Relaxed structures: MgZn4Se5

Biaxial strain was applied to MgZn4Se5 in the (001) plane. Positive strain is tensile. The atoms and the rest of the lattice relaxed, so that the only stress is the imposed one.

MgZn4Se5 (I-4m2), relaxed in vdW-DF2 (VASP):
{"group": "I-4m2", "cell": {"a": 4.194, "c": 29.623}, "sites": [["Mg", "2a", 0, 0, 0], ["Se", "2d", 0, 0.5, 0.75], ["Se", "4f", 0, 0.5, 0.1512], ["Se", "4f", 0, 0.5, 0.5521], ["Zn", "4e", 0, 0, 0.2006], ["Zn", "4e", 0, 0, 0.3982]]}

MgZn4Se5 (I-4m2), relaxed in LDA (SIESTA):
{"group": "I-4m2", "cell": {"a": 3.996, "c": 28.067}, "sites": [["Mg", "2a", 0, 0, 0], ["Se", "2d", 0, 0.5, 0.75], ["Se", "4f", 0, 0.5, 0.1527], ["Se", "4f", 0, 0.5, 0.5553], ["Zn", "4e", 0, 0, 0.2013], ["Zn", "4e", 0, 0, 0.3962]]}

MgZn4Se5 (I-4m2), -1.5% biaxial strain in the (001) plane, relaxed in r2SCAN (our DFT code):
{"group": "I-4m2", "cell": {"a": 3.981, "c": 29.179}, "sites": [["Mg", "2a", 0, 0, 0], ["Se", "2d", 0, 0.5, 0.75], ["Se", "4f", 0, 0.5, 0.1522], ["Se", "4f", 0, 0.5, 0.5543], ["Zn", "4e", 0, 0, 0.2011], ["Zn", "4e", 0, 0, 0.3967]]}

MgZn4Se5 (I-4m2), -1.5% biaxial strain in the (001) plane, relaxed in PBEsol (our DFT code):
{"group": "I-4m2", "cell": {"a": 3.959, "c": 29.071}, "sites": [["Mg", "2a", 0, 0, 0], ["Se", "2d", 0, 0.5, 0.75], ["Se", "4f", 0, 0.5, 0.1525], ["Se", "4f", 0, 0.5, 0.5549], ["Zn", "4e", 0, 0, 0.2012], ["Zn", "4e", 0, 0, 0.3963]]}

MgZn4Se5 (I-4m2), -1.5% biaxial strain in the (001) plane, relaxed in vdW-DF2 (VASP):
{"group": "I-4m2", "cell": {"a": 4.131, "c": 30.116}, "sites": [["Mg", "2a", 0, 0, 0], ["Se", "2d", 0, 0.5, 0.75], ["Se", "4f", 0, 0.5, 0.1512], ["Se", "4f", 0, 0.5, 0.5522], ["Zn", "4e", 0, 0, 0.2006], ["Zn", "4e", 0, 0, 0.3982]]}

MgZn4Se5 (I-4m2), -1.5% biaxial strain in the (001) plane, relaxed in LDA (SIESTA):
{"group": "I-4m2", "cell": {"a": 3.936, "c": 28.657}, "sites": [["Mg", "2a", 0, 0, 0], ["Se", "2d", 0, 0.5, 0.75], ["Se", "4f", 0, 0.5, 0.1526], ["Se", "4f", 0, 0.5, 0.5551], ["Zn", "4e", 0, 0, 0.2013], ["Zn", "4e", 0, 0, 0.3964]]}

MgZn4Se5 (I-4m2), -3% biaxial strain in the (001) plane, relaxed in r2SCAN (our DFT code):
{"group": "I-4m2", "cell": {"a": 3.92, "c": 29.669}, "sites": [["Mg", "2a", 0, 0, 0], ["Se", "2d", 0, 0.5, 0.75], ["Se", "4f", 0, 0.5, 0.1522], ["Se", "4f", 0, 0.5, 0.5543], ["Zn", "4e", 0, 0, 0.2011], ["Zn", "4e", 0, 0, 0.3967]]}

MgZn4Se5 (I-4m2), -3% biaxial strain in the (001) plane, relaxed in PBEsol (our DFT code):
{"group": "I-4m2", "cell": {"a": 3.899, "c": 29.57}, "sites": [["Mg", "2a", 0, 0, 0], ["Se", "2d", 0, 0.5, 0.75], ["Se", "4f", 0, 0.5, 0.1524], ["Se", "4f", 0, 0.5, 0.5548], ["Zn", "4e", 0, 0, 0.2012], ["Zn", "4e", 0, 0, 0.3964]]}

MgZn4Se5 (I-4m2), -3% biaxial strain in the (001) plane, relaxed in vdW-DF2 (VASP):
{"group": "I-4m2", "cell": {"a": 4.069, "c": 30.595}, "sites": [["Mg", "2a", 0, 0, 0], ["Se", "2d", 0, 0.5, 0.75], ["Se", "4f", 0, 0.5, 0.1512], ["Se", "4f", 0, 0.5, 0.5522], ["Zn", "4e", 0, 0, 0.2006], ["Zn", "4e", 0, 0, 0.3982]]}

MgZn4Se5 (I-4m2), -3% biaxial strain in the (001) plane, relaxed in LDA (SIESTA):
{"group": "I-4m2", "cell": {"a": 3.876, "c": 29.218}, "sites": [["Mg", "2a", 0, 0, 0], ["Se", "2d", 0, 0.5, 0.75], ["Se", "4f", 0, 0.5, 0.1525], ["Se", "4f", 0, 0.5, 0.555], ["Zn", "4e", 0, 0, 0.2012], ["Zn", "4e", 0, 0, 0.3964]]}

MgZn4Se5 (I-4m2), -4.5% biaxial strain in the (001) plane, relaxed in r2SCAN (our DFT code):
{"group": "I-4m2", "cell": {"a": 3.859, "c": 30.146}, "sites": [["Mg", "2a", 0, 0, 0], ["Se", "2d", 0, 0.5, 0.75], ["Se", "4f", 0, 0.5, 0.1521], ["Se", "4f", 0, 0.5, 0.5542], ["Zn", "4e", 0, 0, 0.2011], ["Zn", "4e", 0, 0, 0.3968]]}

MgZn4Se5 (I-4m2), -4.5% biaxial strain in the (001) plane, relaxed in PBEsol (our DFT code):
{"group": "I-4m2", "cell": {"a": 3.839, "c": 30.057}, "sites": [["Mg", "2a", 0, 0, 0], ["Se", "2d", 0, 0.5, 0.75], ["Se", "4f", 0, 0.5, 0.1524], ["Se", "4f", 0, 0.5, 0.5547], ["Zn", "4e", 0, 0, 0.2012], ["Zn", "4e", 0, 0, 0.3964]]}

MgZn4Se5 (I-4m2), -4.5% biaxial strain in the (001) plane, relaxed in vdW-DF2 (VASP):
{"group": "I-4m2", "cell": {"a": 4.006, "c": 31.07}, "sites": [["Mg", "2a", 0, 0, 0], ["Se", "2d", 0, 0.5, 0.75], ["Se", "4f", 0, 0.5, 0.1512], ["Se", "4f", 0, 0.5, 0.5522], ["Zn", "4e", 0, 0, 0.2006], ["Zn", "4e", 0, 0, 0.3982]]}

MgZn4Se5 (I-4m2), -4.5% biaxial strain in the (001) plane, relaxed in r2SCAN+D4 (our DFT code):
{"group": "I-4m2", "cell": {"a": 3.845, "c": 30.061}, "sites": [["Mg", "2a", 0, 0, 0], ["Se", "2d", 0, 0.5, 0.75], ["Se", "4f", 0, 0.5, 0.1522], ["Se", "4f", 0, 0.5, 0.5542], ["Zn", "4e", 0, 0, 0.2011], ["Zn", "4e", 0, 0, 0.3968]]}

MgZn4Se5 (I-4m2), -4.5% biaxial strain in the (001) plane, relaxed in LDA (SIESTA):
{"group": "I-4m2", "cell": {"a": 3.816, "c": 29.759}, "sites": [["Mg", "2a", 0, 0, 0], ["Se", "2d", 0, 0.5, 0.75], ["Se", "4f", 0, 0.5, 0.1524], ["Se", "4f", 0, 0.5, 0.5549], ["Zn", "4e", 0, 0, 0.2012], ["Zn", "4e", 0, 0, 0.3965]]}

MgZn4Se5 (I-4m2), -4.5% biaxial strain in the (001) plane, other dimensions held, relaxed in r2SCAN (our DFT code):
{"group": "I-4m2", "cell": {"a": 3.859, "c": 28.676}, "sites": [["Mg", "2a", 0, 0, 0], ["Se", "2d", 0, 0.5, 0.75], ["Se", "4f", 0, 0.5, 0.1521], ["Se", "4f", 0, 0.5, 0.5541], ["Zn", "4e", 0, 0, 0.2011], ["Zn", "4e", 0, 0, 0.3968]]}

MgZn4Se5 (I-4m2), -4.5% biaxial strain in the (001) plane, other dimensions held, relaxed in PBEsol (our DFT code):
{"group": "I-4m2", "cell": {"a": 3.839, "c": 28.561}, "sites": [["Mg", "2a", 0, 0, 0], ["Se", "2d", 0, 0.5, 0.75], ["Se", "4f", 0, 0.5, 0.1523], ["Se", "4f", 0, 0.5, 0.5546], ["Zn", "4e", 0, 0, 0.2012], ["Zn", "4e", 0, 0, 0.3965]]}

MgZn4Se5 (I-4m2), -4.5% biaxial strain in the (001) plane, other dimensions held, relaxed in vdW-DF2 (VASP):
{"group": "I-4m2", "cell": {"a": 4.006, "c": 29.62}, "sites": [["Mg", "2a", 0, 0, 0], ["Se", "2d", 0, 0.5, 0.75], ["Se", "4f", 0, 0.5, 0.1513], ["Se", "4f", 0, 0.5, 0.5522], ["Zn", "4e", 0, 0, 0.2006], ["Zn", "4e", 0, 0, 0.3981]]}

MgZn4Se5 (I-4m2), -4.5% biaxial strain in the (001) plane, other dimensions held, relaxed in LDA (SIESTA):
{"group": "I-4m2", "cell": {"a": 3.816, "c": 28.07}, "sites": [["Mg", "2a", 0, 0, 0], ["Se", "2d", 0, 0.5, 0.75], ["Se", "4f", 0, 0.5, 0.1523], ["Se", "4f", 0, 0.5, 0.5545], ["Zn", "4e", 0, 0, 0.2011], ["Zn", "4e", 0, 0, 0.3967]]}
